Relaxed structures: AgIn

In AgIn, every Ag atom was replaced by Ni, Cu, Pd or Au. Each began in the structure of AgIn, and the atoms and the lattice relaxed within its symmetry.

CuIn (P3m1), unstable to distortion according to a learned potential, relaxed in PBE (Quantum ESPRESSO):
{"group": "P3m1", "cell": {"a": 3.172, "c": 8.719}, "sites": [["Cu", "1a", 0, 0, 0.9714], ["Cu", "1c", "2/3", "1/3", 0.7787], ["In", "1a", 0, 0, 0.5385], ["In", "1b", "1/3", "2/3", 0.2114]]}

PdIn (P3m1), unstable to distortion according to a learned potential, relaxed in PBE (Quantum ESPRESSO):
{"group": "P3m1", "cell": {"a": 3.267, "c": 8.651}, "sites": [["In", "1a", 0, 0, 0.5276], ["In", "1b", "1/3", "2/3", 0.2224], ["Pd", "1a", 0, 0, 0.9961], ["Pd", "1c", "2/3", "1/3", 0.754]]}

AuIn (P3m1), unstable to distortion according to a learned potential, relaxed in PBE (Quantum ESPRESSO):
{"group": "P3m1", "cell": {"a": 3.813, "c": 7.666}, "sites": [["Au", "1a", 0, 0, 0.9904], ["Au", "1c", "2/3", "1/3", 0.7602], ["In", "1a", 0, 0, 0.5325], ["In", "1b", "1/3", "2/3", 0.217]]}

NiIn (P3m1), held on the lattice of AgIn, spin-polarized, relaxed in PBE (Quantum ESPRESSO):
{"group": "P3m1", "cell": {"a": 3.186, "c": 9.964}, "sites": [["In", "1a", 0, 0, 0.6003], ["In", "1b", "1/3", "2/3", 0.1507], ["Ni", "1a", 0, 0, 0.9519], ["Ni", "1c", "2/3", "1/3", 0.7971]]}
